Relaxed structures: Cd3Zn3S5Se

One point defect at a time was put into Cd3Zn3S5Se: Zn vacancy (next to 3 S and 1 Se); Cd vacancy (site 2 of 3). The perfect cell has 36 atoms. Its lattice was held, and the atoms relaxed.

Cd3Zn3S5Se (P3m1), relaxed in PBEsol (VASP):
{"group": "P3m1", "cell": {"a": 3.977, "c": 19.693}, "sites": [["Cd", "1a", 0, 0, 0.5095], ["Cd", "1b", "1/3", "2/3", 0.156], ["Cd", "1c", "2/3", "1/3", 0.3328], ["S", "1a", 0, 0, 0.3822], ["S", "1b", "1/3", "2/3", 0.0281], ["S", "1b", "1/3", "2/3", 0.5584], ["S", "1c", "2/3", "1/3", 0.2055], ["S", "1c", "2/3", "1/3", 0.7101], ["Se", "1a", 0, 0, 0.8699], ["Zn", "1a", 0, 0, 0.9938], ["Zn", "1b", "1/3", "2/3", 0.6759], ["Zn", "1c", "2/3", "1/3", 0.8278]]}

A neutral Zn vacancy (next to 3 S and 1 Se) in Cd3Zn3S5Se (P3m1), 36-atom cell, spin-polarized, relaxed in PBEsol (VASP):
{"group": "P31m", "cell": {"a": 6.888, "c": 19.693}, "sites": [["Cd", "1a", 0, 0, 0.5099], ["Cd", "2b", "1/3", "2/3", 0.5088], ["Cd", "3c", 0, 0.3325, 0.3305], ["Cd", "3c", 0, 0.6663, 0.1507], ["S", "1a", 0, 0, 0.3824], ["S", "2b", "1/3", "2/3", 0.3815], ["S", "3c", 0, 0.3317, 0.7121], ["S", "3c", 0, 0.3319, 0.2036], ["S", "3c", 0, 0.6514, 0.0253], ["S", "3c", 0, 0.6657, 0.5594], ["Se", "1a", 0, 0, 0.8816], ["Se", "2b", "1/3", "2/3", 0.8696], ["Zn", "2b", "1/3", "2/3", 0.9962], ["Zn", "3c", 0, 0.3216, 0.8311], ["Zn", "3c", 0, 0.6662, 0.6774]]}

A neutral Cd vacancy (site 2 of 3) in Cd3Zn3S5Se (P3m1), 36-atom cell, spin-polarized, relaxed in PBEsol (VASP):
{"group": "P31m", "cell": {"a": 6.888, "c": 19.693}, "sites": [["Cd", "2b", "1/3", "2/3", 0.3386], ["Cd", "3c", 0, 0.3208, 0.1611], ["Cd", "3c", 0, 0.6676, 0.5023], ["S", "1a", 0, 0, 0.2163], ["S", "1a", 0, 0, 0.7089], ["S", "2b", "1/3", "2/3", 0.2076], ["S", "2b", "1/3", "2/3", 0.7092], ["S", "3c", 0, 0.3333, 0.0307], ["S", "3c", 0, 0.3345, 0.5554], ["S", "3c", 0, 0.6966, 0.377], ["Se", "3c", 0, 0.6667, 0.8708], ["Zn", "1a", 0, 0, 0.827], ["Zn", "2b", "1/3", "2/3", 0.8273], ["Zn", "3c", 0, 0.3339, 0.6728], ["Zn", "3c", 0, 0.6669, 0.9964]]}
